Relaxed structures: Si2CGe

Superlattices of Si2CGe and Si2CSn were built with (001) interfaces. Each has n planes of Ge and then n of Sn, and n was varied. Indices refer to the conventional cell of the ordered crystal (Pmn21). Each stands free: its atoms and lattice relaxed, so the two kinds of layer share one in-plane lattice. The two pure crystals are given unstrained, in the same structure.

Si4C2SnGe (Pm), 1 + 1 superlattice, relaxed in PBE:
{"group": "Pm", "cell": {"a": 5.139, "b": 3.637, "c": 7.286, "beta": 90.35}, "sites": [["C", "1a", 0.2939, 0, 0.891], ["C", "1b", 0.7518, 0.5, 0.1202], ["Ge", "1a", 0.5342, 0, 0.1116], ["Si", "1a", 0.2324, 0, 0.3729], ["Si", "1a", 0.4615, 0, 0.6586], ["Si", "1b", 0.7301, 0.5, 0.6149], ["Si", "1b", 0.9553, 0.5, 0.3375], ["Sn", "1b", 0.0409, 0.5, 0.8933]]}

Si4C2SnGe (Pm), 2 + 2 superlattice, relaxed in PBE:
{"group": "Pm", "cell": {"a": 7.285, "b": 3.64, "c": 10.279, "beta": 90.03}, "sites": [["C", "1a", 0.8842, 0, 0.8768], ["C", "1a", 0.8873, 0, 0.3505], ["C", "1b", 0.1068, 0.5, 0.1169], ["C", "1b", 0.1224, 0.5, 0.6095], ["Ge", "1a", 0.1041, 0, 0.2286], ["Ge", "1b", 0.8912, 0.5, 0.9871], ["Si", "1a", 0.3749, 0, 0.3764], ["Si", "1a", 0.3837, 0, 0.8926], ["Si", "1a", 0.6589, 0, 0.2627], ["Si", "1a", 0.6625, 0, 0.7791], ["Si", "1b", 0.3347, 0.5, 0.0253], ["Si", "1b", 0.3445, 0.5, 0.5162], ["Si", "1b", 0.6191, 0.5, 0.6408], ["Si", "1b", 0.6225, 0.5, 0.1285], ["Sn", "1a", 0.1143, 0, 0.7334], ["Sn", "1b", 0.8889, 0.5, 0.4754]]}

Si4C2SnGe (Pm), 3 + 3 superlattice, relaxed in PBE:
{"group": "Pm", "cell": {"a": 7.287, "b": 3.641, "c": 15.394, "beta": 90.12}, "sites": [["C", "1a", 0.8794, 0, 0.4258], ["C", "1a", 0.8865, 0, 0.7691], ["C", "1a", 0.8966, 0, 0.0855], ["C", "1b", 0.1087, 0.5, 0.9235], ["C", "1b", 0.1152, 0.5, 0.2459], ["C", "1b", 0.1246, 0.5, 0.5968], ["Ge", "1a", 0.1045, 0, 0.8501], ["Ge", "1a", 0.1087, 0, 0.1729], ["Ge", "1b", 0.8991, 0.5, 0.0117], ["Si", "1a", 0.3733, 0, 0.0767], ["Si", "1a", 0.3755, 0, 0.7539], ["Si", "1a", 0.3831, 0, 0.4006], ["Si", "1a", 0.6537, 0, 0.4853], ["Si", "1a", 0.6601, 0, 0.8296], ["Si", "1a", 0.6656, 0, 0.1443], ["Si", "1b", 0.3339, 0.5, 0.9868], ["Si", "1b", 0.3388, 0.5, 0.3091], ["Si", "1b", 0.344, 0.5, 0.6612], ["Si", "1b", 0.6132, 0.5, 0.5771], ["Si", "1b", 0.6174, 0.5, 0.2333], ["Si", "1b", 0.6253, 0.5, 0.92], ["Sn", "1a", 0.1185, 0, 0.5136], ["Sn", "1b", 0.8858, 0.5, 0.3419], ["Sn", "1b", 0.8882, 0.5, 0.6852]]}
